Crystal record: GaAsP2 (Cm)

The starting structure is that of GeP (C2/m), with Ge replaced by equal parts of Ga and As in one ordered arrangement.

We optimised the atoms and lattice with plane-wave PBE+D3(BJ) in VASP, keeping the symmetry. We then ran the hybrid PBE0@PBE (GPAW) on the result. For comparison we relaxed it with the machine-learned potential PET-OMat-S+D3(BJ).

Computing times, on virtual CPUs of a shared server
Method | k-points | One run
PBE+D3(BJ) (VASP) | 7×7×3 | not given
PBE0@PBE (GPAW) | 4×4×2 | 5.1 min on 2 CPUs
PET-OMat-S+D3(BJ) | n/a | under 1 s on 1 CPU
One run is the wall time to compute the 12-atom cell from scratch, at fixed geometry with those k-points, plus any analysis of its bands, orbitals and charges, which differs between methods.

The PBE0@PBE k-mesh misses a band edge, which was reached by a step of 0.43 eV along the PBE+D3(BJ) bands. The formation energy's elemental references include orthorhombic P.

The crystal is monoclinic (Cm). Its primitive cell in POSCAR format:
GaAsP2
1.0
0 -3.7342 0
-6.9132 1.8671 -0.6131
1.5779 0 -8.7049
P Ga As
6 3 3
Direct
0.0268 0.0535 0.8291
0.9726 0.9453 0.1463
0.3682 0.7364 0.7924
0.6321 0.2643 0.2009
0.6864 0.3728 0.5419
0.3361 0.6723 0.4687
0.6119 0.2239 0.9386
0.2327 0.4654 0.2379
0.9266 0.8532 0.4019
0.3699 0.7398 0.0686
0.7578 0.5157 0.7918
0.0787 0.1575 0.5821

Property | PBE+D3(BJ) | PBE0@PBE | PET-OMat-S+D3(BJ)
Band gap (eV) | 0.36 | 1.14 | n/a
Formation energy (eV/atom) | −0.026 | n/a | −0.016
Volume per atom (Å³) | 19.03 | n/a | 18.97
Bulk modulus (GPa) | n/a | n/a | 55

In PBE+D3(BJ) the gap is indirect.

At 0 K, PET-OMat-S+D3(BJ) finds no imaginary vibration in a supercell of 24 atoms.